Relaxed structures: Hg3Zn2SeTe4

Biaxial strain was applied to Hg3Zn2SeTe4 in the (0001) plane. Positive strain is tensile. Indices refer to the conventional cell of the ordered crystal (R3m). The atoms and the rest of the lattice relaxed, so that the only stress is the imposed one.

Hg3Zn2SeTe4 (R3m), -0.5% biaxial strain in the (0001) plane, relaxed in PBEsol:
{"group": "R3m", "cell": {"a": 4.397, "c": 54.598}, "sites": [["Hg", "3a", 0, 0, 0.1973], ["Hg", "3a", 0, 0, 0.3965], ["Hg", "3a", 0, 0, 0.6021], ["Se", "3a", 0, 0, 0.3481], ["Te", "3a", 0, 0, 0.1463], ["Te", "3a", 0, 0, 0.5513], ["Te", "3a", 0, 0, 0.7502], ["Te", "3a", 0, 0, 0.9558], ["Zn", "3a", 0, 0, 0.004], ["Zn", "3a", 0, 0, 0.7981]]}

Hg3Zn2SeTe4 (R3m), -1% biaxial strain in the (0001) plane, relaxed in PBEsol:
{"group": "R3m", "cell": {"a": 4.375, "c": 54.815}, "sites": [["Hg", "3a", 0, 0, 0.1971], ["Hg", "3a", 0, 0, 0.3963], ["Hg", "3a", 0, 0, 0.602], ["Se", "3a", 0, 0, 0.3482], ["Te", "3a", 0, 0, 0.1464], ["Te", "3a", 0, 0, 0.5514], ["Te", "3a", 0, 0, 0.7503], ["Te", "3a", 0, 0, 0.956], ["Zn", "3a", 0, 0, 0.004], ["Zn", "3a", 0, 0, 0.7981]]}

Hg3Zn2SeTe4 (R3m), -1.5% biaxial strain in the (0001) plane, relaxed in PBEsol:
{"group": "R3m", "cell": {"a": 4.353, "c": 55.034}, "sites": [["Hg", "3a", 0, 0, 0.197], ["Hg", "3a", 0, 0, 0.3962], ["Hg", "3a", 0, 0, 0.6019], ["Se", "3a", 0, 0, 0.3484], ["Te", "3a", 0, 0, 0.1465], ["Te", "3a", 0, 0, 0.5516], ["Te", "3a", 0, 0, 0.7505], ["Te", "3a", 0, 0, 0.9562], ["Zn", "3a", 0, 0, 0.0041], ["Zn", "3a", 0, 0, 0.798]]}

Hg3Zn2SeTe4 (R3m), -1.5% biaxial strain in the (0001) plane, other dimensions held, relaxed in PBEsol:
{"group": "Cm", "cell": {"a": 7.54, "b": 4.353, "c": 18.305, "beta": 97.89}, "sites": [["Hg", "2a", 0.1021, 0.5, 0.8062], ["Hg", "2a", 0.1972, 0, 0.5913], ["Hg", "2a", 0.3962, 0, 0.1887], ["Se", "2a", 0.348, 0, 0.0441], ["Te", "2a", 0.0515, 0.5, 0.6544], ["Te", "2a", 0.1463, 0, 0.4389], ["Te", "2a", 0.2503, 0.5, 0.251], ["Te", "2a", 0.4561, 0.5, 0.8684], ["Zn", "2a", 0.0042, 0, 0.0126], ["Zn", "2a", 0.2981, 0.5, 0.3944]]}
